Crystal record: CuPd4In (Cmmm)

This crystal was derived from AuAg4In (Cmmm) by replacing Ag by Pd, then replacing Au by Cu.

How was it computed?
We optimised the atoms and lattice with plane-wave r2SCAN, keeping the symmetry. For comparison we relaxed it with PBEsol and the machine-learned potential PET-OMat-S.

Computing times, on virtual CPUs of a shared AMD EPYC server
Method | k-points | One run
r2SCAN | 11×11×10 | 2 min on 1 CPU
PBEsol | 11×11×10 | 71 s on 1 CPU
r2SCAN+rVV10 | 11×11×10 | 61 s on 1 CPU
PET-OMat-S | n/a | under 1 s on 1 CPU
PBEsol+DMFT (w2dynamics) | 8×10×10 | not given
One run is the wall time to compute the 6-atom cell from scratch, at fixed geometry with those k-points, plus any analysis of its bands, orbitals and charges, which differs between methods. DMFT's k-points and times are for primitive cells, which can have fewer atoms, and one run covers its bands and all the iterations of its loop.

The density of states is a broadened average over interpolated bands, and can be 20% or more from the value at the Fermi level itself.

What does the calculation predict?
Property | r2SCAN | PBEsol | PET-OMat-S
Formation energy (eV/atom) | −0.340 | −0.309 | −0.314
Volume per atom (Å³) | 15.11 | 14.78 | 15.54
Bulk modulus (GPa) | 162 | 176 | 145
Density of states at E_F (states/eV per atom) | 0.36 | 0.44 | n/a
Shear modulus (GPa) | 48 | 55 | 47
Debye temperature from elasticity (K) | 284 | 300 | 281
Highest phonon at Γ (cm⁻¹) | n/a | 216 | 198

It has no band gap in r2SCAN. Dynamical mean-field theory (PBEsol+DMFT in w2dynamics; U = 5.1 eV and J = 0.7 eV on Pd d) describes the paramagnet at 600 K. Such results depend on U and J. The paramagnet is a Fermi liquid. It has a mass enhancement of 1.0 and no large unscreened d moment.

What is known of its stability?
At 0 K, PBEsol finds no imaginary vibration at the zone centre.

Where are the atoms?
The crystal is orthorhombic (Cmmm). Its primitive cell in extended XYZ format, in Å:
6
Lattice="2.043 -5.4458 0 2.043 5.4458 0 0 0 4.0733" pbc="T T T"
Pd 2.043 -1.768 0
Pd 2.043 1.768 0
Pd 2.043 -3.681 2.037
Pd 2.043 3.681 2.037
In 2.043 0 2.037
Cu 0 0 0